Magnetic moments of MnAs2P2 (C2/c)

The starting structure is that of CrP4 (C2/c), with Cr replaced by Mn, and the P on one of its sites replaced by As.

VASP relaxed the atoms and the lattice in PBE, with PBE PAW potentials (P, Mn_pv, As), a 520 eV cutoff, Gaussian smearing of 0.1 eV and 6×6×5 k-points along the computed cell's own vectors. The spins are collinear and spin–orbit coupling is left out, so no moment has an orbital part. An atom's moment is the part within a sphere round it, so the atoms' moments needn't add up to the cell's. In a test, such moments on V to Ni lay typically 0.2 to 0.4 μB from measured ordered moments. In a test, a search of spin orders like the one below ended with antiparallel spins for three in four known antiferromagnets, and with parallel ones for seven in eight ferromagnets.

Computing times, on virtual CPUs of a shared server
Method | k-points | Work | Runs | Total CPU time
PBE (VASP) | 6×6×5 | 1 cell of 10 atoms, relaxed | 6 | 2.1 h
A total includes any relaxation, mostly from another method's geometry, and further runs for band edges, spin states, other properties or references, whose cells and meshes can differ.

A machine-learned potential finds that the relaxed structure, once disturbed, distorts and gains about 20 meV per atom or more. The PBE formation energy is against the pure elements, each relaxed by the same method, and has no fitted corrections. In a test on known compounds, such values lay typically 0.05 eV per atom from measured enthalpies, and over 0.18 in one case of ten. It doesn't show whether the crystal is stable against other compounds.

The crystal is monoclinic (C2/c). Its 10-atom cell in fractional coordinates:
a, b, c = 6.112, 6.112, 6.239 Å; α, β, γ = 99.38°, 99.38°, 128.37°
P 0.4994 0.0462 0.1832
P 0.9538 0.5006 0.3168
P 0.0462 0.4994 0.6832
P 0.5006 0.9538 0.8168
Mn 0.0861 0.9139 0.25
Mn 0.9139 0.0861 0.75
As 0.1742 0.3257 0.1634
As 0.6743 0.8258 0.3366
As 0.8258 0.6743 0.8366
As 0.3257 0.1742 0.6634

Spin moments in μB, in the same order of atoms:
PBE: −0.02 −0.02 −0.02 −0.02 1.15 1.15 −0.02 −0.02 −0.02 −0.02

Property | Method and value
Net spin moment of the 10-atom cell | PBE gives 2.00 μB
Formation energy | PBE gives −0.190 eV/atom
Volume | PBE gives 16.94 Å³ per atom

In PBE the state given has parallel spins, and no gap or one of under 0.1 eV. Its spins started with sizes of 4 μB on Mn. The crystal was first relaxed from a start with parallel spins, and two other patterns of signs were then tried at that geometry. The first state is the one given. The nearest other had antiparallel spins that cancel, and lay 37 meV per atom of Mn above it. An order that wasn't tried may lie lower. The relaxation kept the symmetry of the atoms and their starting spins. Any distortions of under 0.02 Å were then averaged out.